W3MoS4Te3Se (Pm)

W3MoS4Te3Se was modelled from W3MoS4Se4 (Pm; itself made from WS2 by substitution) by replacing 75% of the Se by Te in an ordered pattern.

Structure relaxed by r2SCAN+D3(BJ) in the program VASP. Also run on that structure: G0W0@PBE (VASP).

Computing times, on virtual CPUs of a shared Intel Xeon server
Method | k-points | One run
r2SCAN+D3(BJ) (VASP) | 5×8×2 | not given
r2SCAN+D3(BJ) (GPAW) | 5×8×2 | 3.5 min on 8 CPUs
HSE06@PBE (GPAW) | 3×5×1 | 2.8 min on 2 CPUs
G0W0@PBE (VASP) | 2×4×1 | not given
One run is the wall time to compute the 12-atom cell from scratch, at fixed geometry with those k-points, plus any analysis of its bands, orbitals and charges, which differs between methods.

The G0W0@PBE k-mesh misses a band edge, which was reached by a step of 0.10 eV along the r2SCAN+D3(BJ) bands. Spin-orbit coupling is left out of the properties listed below, though the crystal holds Te and W. The formation energy's elemental references include the S8 molecule.

Monoclinic, Pm (No. 6), with a = 5.722 Å, b = 3.315 Å, c = 13.368 Å, β = 91.5°
S 1a (0.674, 0, 0.6273), 1b (0.810, 1/2, 0.1399), 1b (0.824, 1/2, 0.3697), 1b (0.174, 1/2, 0.6249)
Te 1a (0.690, 0, 0.8813), 1a (0.312, 0, 0.1158), 1a (0.329, 0, 0.3935)
Se 1b (0.188, 1/2, 0.8628)
Mo 1b (0.139, 1/2, 0.2546)
W 1a (0.667, 0, 0.2545), 1b (0.850, 1/2, 0.7377), 1a (0.344, 0, 0.7380)

Method | Band gap (eV) | Formation energy (eV/atom) | Volume per atom (Å³) | Harmonic-mean electron mass (m_e)
r2SCAN+D3(BJ) | 0.74 | −0.607 | 21.13 | 0.554
G0W0@PBE | 1.01 | n/a | n/a | n/a

In r2SCAN+D3(BJ) the gap is indirect; the valence edge is mainly W d and S p; the conduction edge is mainly Mo d and W d.

At 0 K, the machine-learned potential MACE-MPA-0+D3(BJ) finds no imaginary vibration in a supercell of 24 atoms. Its r2SCAN+D3(BJ) energy of mixing from W3MoS4Se4 and W3MoS4Te4 in the Pm structure is −9 meV/atom.